Relaxed structures: PbSi2Ge3

Films of PbSi2Ge3 with (100) faces were cut to different thicknesses. Each has the bulk's composition, and bare surfaces. Indices refer to the conventional cell of the ordered crystal (I-4m2). On the cubic axes of the simpler crystal in which Si and Pb aren't told apart, (100) is of the type {110}. The in-plane lattice was held at the bulk's, and all atoms relaxed.

The (100) surface of PbSi2Ge3 (I-4m2), 4.1 Å film, relaxed in PBE (VASP):
12
Lattice="4.117 0 0 0 17.8637 0 0 0 15.0585" pbc="T T F"
Pb 2.058 0.911 5.678
Ge 0 9.763 6.4
Ge 0 17.12 7.449
Ge 0 4.534 7.535
Si 2.058 11.048 7.475
Ge 2.058 13.466 7.524
Si 0 14.681 7.47
Si 0 2.116 7.583
Si 2.058 5.75 7.588
Ge 2.058 8.188 7.609
Ge 2.058 0.831 8.659
Pb 0 9.843 9.381

The (100) surface of PbSi2Ge3 (I-4m2), 6.2 Å film, relaxed in PBE (VASP):
18
Lattice="4.117 0 0 0 17.8637 0 0 0 17.117" pbc="T T F"
Si 2.058 5.916 6.239
Ge 0 14.708 6.22
Si 2.058 12.789 6.307
Pb 2.058 17.138 6.79
Ge 0 4.706 6.988
Ge 0 11.582 7.125
Ge 2.058 1.532 8.559
Si 0 2.86 8.559
Ge 2.058 6.649 8.559
Pb 0 9.033 8.559
Ge 2.058 13.767 8.559
Si 0 15.583 8.559
Ge 0 11.582 9.992
Ge 0 4.706 10.129
Pb 2.058 17.138 10.327
Si 2.058 12.789 10.81
Si 2.058 5.916 10.878
Ge 0 14.708 10.897

The (100) surface of PbSi2Ge3 (I-4m2), 8.2 Å film, relaxed in PBE (VASP):
24
Lattice="4.117 0 0 0 17.8637 0 0 0 19.1755" pbc="T T F"
Si 2.058 6.425 6.316
Ge 0 11.331 6.422
Ge 0 5.158 6.73
Ge 0 14.293 6.672
Si 2.058 12.634 7.283
Pb 2.058 16.614 7.284
Ge 2.058 1.553 7.647
Si 0 2.893 7.559
Ge 2.058 7.623 8.469
Pb 0 9.599 8.778
Si 0 14.634 9.181
Ge 0 4.424 9.502
Ge 2.058 13.356 9.673
Si 2.058 5.702 9.994
Pb 2.058 0.667 10.397
Ge 0 16.555 10.707
Ge 0 10.485 11.528
Si 2.058 11.825 11.616
Si 0 3.702 11.893
Pb 0 7.683 11.892
Ge 2.058 14.09 12.446
Ge 2.058 5.361 12.504
Ge 2.058 2.399 12.754
Si 0 15.357 12.859
